Relaxed structures: HfSnGeSiO8

In HfSnGeSiO8, every Sn atom was replaced by Zr, W or Pb. Each began in the structure of HfSnGeSiO8, and the atoms and the lattice relaxed within its symmetry.

HfZrGeSiO8 (P-1), relaxed in LDA (VASP):
{"group": "P-1", "cell": {"a": 4.578, "b": 5.45, "c": 5.455, "alpha": 66.4, "beta": 88.97, "gamma": 89.02}, "sites": [["Ge", "1a", 0, 0, 0], ["Hf", "1f", 0.5, 0, 0.5], ["O", "2i", 0.1772, 0.355, 0.8272], ["O", "2i", 0.1827, 0.8274, 0.3545], ["O", "2i", 0.2775, 0.3552, 0.3603], ["O", "2i", 0.294, 0.8624, 0.8577], ["Si", "1g", 0, 0.5, 0.5], ["Zr", "1e", 0.5, 0.5, 0]]}

HfWGeSiO8 (P-1), relaxed in LDA (VASP):
{"group": "P-1", "cell": {"a": 4.589, "b": 5.38, "c": 5.386, "alpha": 64.26, "beta": 89.4, "gamma": 89.21}, "sites": [["Ge", "1a", 0, 0, 0], ["Hf", "1e", 0.5, 0.5, 0], ["O", "2i", 0.1719, 0.6416, 0.1726], ["O", "2i", 0.1987, 0.1677, 0.6388], ["O", "2i", 0.271, 0.6461, 0.6309], ["O", "2i", 0.2891, 0.1301, 0.1436], ["Si", "1g", 0, 0.5, 0.5], ["W", "1f", 0.5, 0, 0.5]]}

HfPbGeSiO8 (P-1), relaxed in LDA (VASP):
{"group": "P-1", "cell": {"a": 4.623, "b": 5.476, "c": 5.48, "alpha": 66.72, "beta": 89.38, "gamma": 89.47}, "sites": [["Ge", "1a", 0, 0, 0], ["Hf", "1e", 0.5, 0.5, 0], ["O", "2i", 0.1641, 0.8321, 0.3544], ["O", "2i", 0.1842, 0.3543, 0.8231], ["O", "2i", 0.2719, 0.3766, 0.346], ["O", "2i", 0.2918, 0.8513, 0.8784], ["Pb", "1f", 0.5, 0, 0.5], ["Si", "1g", 0, 0.5, 0.5]]}
